Crystal record: SbInS3 (R3c)

This crystal was modelled from BiInO3 (R3c) by replacing Bi by Sb, then replacing O by S.

How was it computed?
The geometry is from PBEsol (our DFT code, 420 eV cutoff) under symmetry constraints. Values from the hybrid HSE06 (VASP) and the machine-learned potential MACE-MPA-0 follow a separate relaxation.

Computing times, on virtual CPUs of a shared AMD EPYC server
Method | k-points | One run
PBEsol (our DFT code) | 4×4×4 | 33 s on 1 CPU
r2SCAN (our DFT code) | 4×4×4 | 25 s on 1 CPU
HSE12s (VASP) | 3×3×3 | not given
HSE06 (VASP) | 3×3×3 | not given
MACE-MPA-0 | n/a | under 1 s on 1 CPU
One run is the wall time to compute the 10-atom cell from scratch, at fixed geometry with those k-points, plus any analysis of its bands, orbitals and charges, which differs between methods. Semilocal runs correct the energies, forces and stresses of HSE12s (VASP) and HSE06 (VASP) for a coarse k-mesh, and a single run's time leaves them out.

Spin-orbit coupling is left out of the properties listed below, though the crystal holds Sb. The formation energy's elemental references include the S8 molecule. The HSE06 k-mesh is coarse, which can put its gap about 0.05 eV off.

Where are the atoms?
data_SbInS3
_symmetry_space_group_name_H-M 'R3c'
_symmetry_Int_Tables_number 161
_cell_length_a 6.835
_cell_length_b 6.835
_cell_length_c 17.9
_cell_angle_alpha 90
_cell_angle_beta 90
_cell_angle_gamma 120
loop_
_atom_site_label
_atom_site_fract_x
_atom_site_fract_y
_atom_site_fract_z
S1 0.3026 0.272 0.107
In1 0 0 0.2124
Sb1 0 0 0.0127

What does the calculation predict?
Band gap (eV): PBEsol gives 1.17, HSE06 gives 1.78
Formation energy (eV/atom): PBEsol gives −0.402, HSE06 gives −0.392, MACE-MPA-0 gives −0.339
Volume per atom (Å³): PBEsol gives 24.14, HSE06 gives 25.57, MACE-MPA-0 gives 25.55
Mean static permittivity: PBEsol gives 35.6
Harmonic-mean electron mass (m_e): PBEsol gives 3.418, HSE06 gives 1.355

In PBEsol the gap is nearly direct; the valence edge is mainly S p; the conduction edge is mainly S p and In s. r2SCAN in our DFT code disagrees on the mean static permittivity, giving 21.8. Local-orbital vdW-DF in the program SIESTA disagrees on the formation energy, giving −0.563 eV/atom.

What is known of its stability?
At 0 K, PBEsol finds almost no stiffness against one strain.